Relaxed structures: LuAlSi

One point defect at a time was put into LuAlSi: Al vacancy; Lu-on-Al antisite; Si vacancy. The perfect cell has 36 atoms. Its lattice was held, and the atoms relaxed.

LuAlSi (Cmcm), relaxed in r2SCAN:
{"group": "Cmcm", "cell": {"a": 3.947, "b": 9.999, "c": 5.578}, "sites": [["Al", "4a", 0, 0, 0], ["Lu", "4c", 0, 0.3052, 0.25], ["Si", "4c", 0, 0.3978, 0.75]]}

LuAlSi (Cmcm), relaxed in PBEsol:
{"group": "Cmcm", "cell": {"a": 3.946, "b": 9.885, "c": 5.55}, "sites": [["Al", "4a", 0, 0, 0], ["Lu", "4c", 0, 0.3047, 0.25], ["Si", "4c", 0, 0.3975, 0.75]]}

A neutral Al vacancy in LuAlSi (Cmcm), 36-atom cell, relaxed in r2SCAN:
{"group": "C2/m", "cell": {"a": 14.982, "b": 11.841, "c": 9.999, "beta": 131.87}, "sites": [["Al", "2d", 0, 0.5, 0.5], ["Al", "4g", 0, 0.3326, 0], ["Al", "4h", 0, 0.1666, 0.5], ["Al", "4i", 0.2442, 0, 0.2409], ["Al", "8j", 0.2493, 0.3316, 0.2472], ["Lu", "4i", 0.1262, 0.5, 0.3217], ["Lu", "4i", 0.1276, 0, 0.8219], ["Lu", "8j", 0.1253, 0.3319, 0.8233], ["Lu", "8j", 0.1255, 0.1689, 0.3222], ["Si", "4i", 0.1247, 0.5, 0.0244], ["Si", "4i", 0.125, 0, 0.5224], ["Si", "8j", 0.1213, 0.1631, 0.0234], ["Si", "8j", 0.124, 0.334, 0.5237]]}

A neutral Al vacancy in LuAlSi (Cmcm), 36-atom cell, relaxed in PBEsol:
{"group": "C2/m", "cell": {"a": 14.863, "b": 11.837, "c": 9.885, "beta": 131.68}, "sites": [["Al", "2d", 0, 0.5, 0.5], ["Al", "4g", 0, 0.333, 0], ["Al", "4h", 0, 0.1667, 0.5], ["Al", "4i", 0.2434, 0, 0.2412], ["Al", "8j", 0.2491, 0.3313, 0.2469], ["Lu", "4i", 0.126, 0.5, 0.322], ["Lu", "4i", 0.1272, 0, 0.8219], ["Lu", "8j", 0.1254, 0.3318, 0.8237], ["Lu", "8j", 0.1257, 0.1686, 0.3236], ["Si", "4i", 0.1248, 0.5, 0.0239], ["Si", "4i", 0.1253, 0, 0.5234], ["Si", "8j", 0.1196, 0.1623, 0.0223], ["Si", "8j", 0.1242, 0.3342, 0.5238]]}

A neutral Lu-on-Al antisite in LuAlSi (Cmcm), 36-atom cell, relaxed in r2SCAN:
{"group": "C2/m", "cell": {"a": 14.982, "b": 11.841, "c": 9.999, "beta": 131.87}, "sites": [["Al", "2d", 0, 0.5, 0.5], ["Al", "4g", 0, 0.332, 0], ["Al", "4h", 0, 0.1664, 0.5], ["Al", "4i", 0.2458, 0.5, 0.7446], ["Al", "8j", 0.2499, 0.1662, 0.7511], ["Lu", "2a", 0, 0, 0], ["Lu", "4i", 0.1237, 0.5, 0.3172], ["Lu", "4i", 0.1257, 0, 0.8171], ["Lu", "8j", 0.1241, 0.335, 0.819], ["Lu", "8j", 0.1277, 0.1711, 0.3261], ["Si", "4i", 0.1251, 0, 0.5214], ["Si", "4i", 0.1262, 0.5, 0.0246], ["Si", "8j", 0.1235, 0.3338, 0.522], ["Si", "8j", 0.128, 0.1698, 0.0213]]}

A neutral Lu-on-Al antisite in LuAlSi (Cmcm), 36-atom cell, relaxed in PBEsol:
{"group": "C2/m", "cell": {"a": 14.863, "b": 11.837, "c": 9.885, "beta": 131.68}, "sites": [["Al", "2d", 0, 0.5, 0.5], ["Al", "4g", 0, 0.3324, 0], ["Al", "4h", 0, 0.1663, 0.5], ["Al", "4i", 0.2461, 0.5, 0.746], ["Al", "8j", 0.2499, 0.1662, 0.7512], ["Lu", "2a", 0, 0, 0], ["Lu", "4i", 0.1239, 0.5, 0.3182], ["Lu", "4i", 0.1257, 0, 0.8177], ["Lu", "8j", 0.1241, 0.3347, 0.8194], ["Lu", "8j", 0.1276, 0.1711, 0.326], ["Si", "4i", 0.1252, 0, 0.5206], ["Si", "4i", 0.126, 0.5, 0.0239], ["Si", "8j", 0.1236, 0.3338, 0.5221], ["Si", "8j", 0.1278, 0.1695, 0.0212]]}

A neutral Si vacancy in LuAlSi (Cmcm), 36-atom cell, relaxed in r2SCAN:
{"group": "Imm2", "cell": {"a": 11.157, "b": 11.841, "c": 9.999}, "sites": [["Al", "4c", 0.1248, 0, 0.8745], ["Al", "4c", 0.1255, 0.5, 0.3788], ["Al", "8e", 0.123, 0.3341, 0.8699], ["Al", "8e", 0.1245, 0.1671, 0.3776], ["Lu", "2a", 0, 0, 0.5691], ["Lu", "2b", 0, 0.5, 0.0664], ["Lu", "4c", 0.2464, 0, 0.1803], ["Lu", "4d", 0, 0.1683, 0.0701], ["Lu", "4d", 0, 0.3336, 0.5741], ["Lu", "8e", 0.2493, 0.1682, 0.6809], ["Si", "2a", 0, 0, 0.2713], ["Si", "4c", 0.2456, 0.5, 0.9758], ["Si", "4d", 0, 0.1636, 0.7735], ["Si", "4d", 0, 0.3345, 0.2742], ["Si", "8e", 0.248, 0.1688, 0.9762]]}

A neutral Si vacancy in LuAlSi (Cmcm), 36-atom cell, relaxed in PBEsol:
{"group": "Imm2", "cell": {"a": 11.1, "b": 11.837, "c": 9.885}, "sites": [["Al", "4c", 0.1247, 0, 0.8747], ["Al", "4c", 0.1256, 0.5, 0.3784], ["Al", "8e", 0.1229, 0.335, 0.8698], ["Al", "8e", 0.1246, 0.1671, 0.3776], ["Lu", "2a", 0, 0, 0.5693], ["Lu", "2b", 0, 0.5, 0.0664], ["Lu", "4c", 0.2464, 0, 0.1799], ["Lu", "4d", 0, 0.1685, 0.0704], ["Lu", "4d", 0, 0.3343, 0.5744], ["Lu", "8e", 0.2493, 0.1682, 0.6806], ["Si", "2a", 0, 0, 0.2706], ["Si", "4c", 0.2462, 0.5, 0.9767], ["Si", "4d", 0, 0.1641, 0.773], ["Si", "4d", 0, 0.3344, 0.2736], ["Si", "8e", 0.248, 0.1687, 0.9767]]}
